Relaxed structures: CaY4Rh5

Films of CaY4Rh5 with (110) faces were cut to different thicknesses. Each has the bulk's composition, and bare surfaces. The in-plane lattice was held at the bulk's, and all atoms relaxed.

The (110) surface of CaY4Rh5 (P4/mmm), 4.8 Å film, relaxed in r2SCAN:
20
Lattice="16.9943 0 0 0 4.8402 0 0 0 15.3975" pbc="T T F"
Ca 0 2.42 6.356
Y 3.478 2.42 6.367
Y 6.825 2.42 6.439
Y 10.169 2.42 6.439
Y 13.516 2.42 6.367
Rh 8.497 0 6.741
Rh 5.169 0 6.766
Rh 11.825 0 6.766
Rh 1.98 0 6.883
Rh 15.014 0 6.883
Rh 1.98 2.42 8.515
Rh 15.014 2.42 8.515
Rh 5.169 2.42 8.632
Rh 11.825 2.42 8.632
Rh 8.497 2.42 8.657
Ca 0 0 9.042
Y 3.478 0 9.031
Y 6.825 0 8.958
Y 10.169 0 8.958
Y 13.516 0 9.031

The (110) surface of CaY4Rh5 (P4/mmm), 4.8 Å film, relaxed in PBEsol:
20
Lattice="16.8236 0 0 0 4.7951 0 0 0 15.3975" pbc="T T F"
Ca 0 2.398 6.368
Y 3.443 2.398 6.356
Y 6.757 2.398 6.441
Y 10.067 2.398 6.441
Y 13.38 2.398 6.356
Rh 5.103 0 6.795
Rh 8.412 0 6.765
Rh 11.721 0 6.795
Rh 1.96 0 6.902
Rh 14.864 0 6.902
Rh 1.96 2.398 8.496
Rh 14.864 2.398 8.496
Rh 5.103 2.398 8.603
Rh 8.412 2.398 8.632
Rh 11.721 2.398 8.603
Ca 0 0 9.029
Y 3.443 0 9.042
Y 6.757 0 8.957
Y 10.067 0 8.957
Y 13.38 0 9.042

The (110) surface of CaY4Rh5 (P4/mmm), 7.2 Å film, relaxed in r2SCAN:
30
Lattice="16.9943 0 0 0 4.8402 0 0 0 17.795" pbc="T T F"
Ca 0 2.42 6.351
Y 3.411 2.42 6.446
Y 6.809 2.42 6.425
Y 10.186 2.42 6.425
Y 13.584 2.42 6.446
Rh 5.149 0 6.635
Rh 8.497 0 6.64
Rh 11.845 0 6.635
Rh 1.926 0 6.651
Rh 15.068 0 6.651
Ca 0 0 8.897
Y 3.435 0 8.897
Y 6.811 0 8.897
Y 10.183 0 8.897
Y 13.559 0 8.897
Rh 1.865 2.42 8.897
Rh 5.161 2.42 8.897
Rh 8.497 2.42 8.897
Rh 11.833 2.42 8.897
Rh 15.129 2.42 8.897
Rh 1.926 0 11.144
Rh 15.068 0 11.144
Rh 5.149 0 11.16
Rh 8.497 0 11.155
Rh 11.845 0 11.16
Y 3.411 2.42 11.349
Y 13.584 2.42 11.349
Ca 0 2.42 11.444
Y 6.809 2.42 11.37
Y 10.186 2.42 11.37

The (110) surface of CaY4Rh5 (P4/mmm), 7.2 Å film, relaxed in PBEsol:
30
Lattice="16.8236 0 0 0 4.7951 0 0 0 17.795" pbc="T T F"
Ca 0 2.398 6.376
Y 6.742 2.398 6.446
Y 10.082 2.398 6.446
Y 3.38 2.398 6.465
Y 13.443 2.398 6.465
Rh 1.907 0 6.683
Rh 5.099 0 6.66
Rh 8.412 0 6.664
Rh 11.725 0 6.66
Rh 14.917 0 6.683
Ca 0 0 8.897
Y 3.41 0 8.897
Y 6.746 0 8.897
Y 10.077 0 8.897
Y 13.414 0 8.897
Rh 1.851 2.398 8.897
Rh 5.111 2.398 8.897
Rh 8.412 2.398 8.897
Rh 11.712 2.398 8.897
Rh 14.973 2.398 8.897
Rh 1.907 0 11.112
Rh 5.099 0 11.135
Rh 8.412 0 11.131
Rh 11.725 0 11.135
Rh 14.917 0 11.112
Y 3.38 2.398 11.33
Y 6.742 2.398 11.349
Y 10.082 2.398 11.349
Y 13.443 2.398 11.33
Ca 0 2.398 11.418
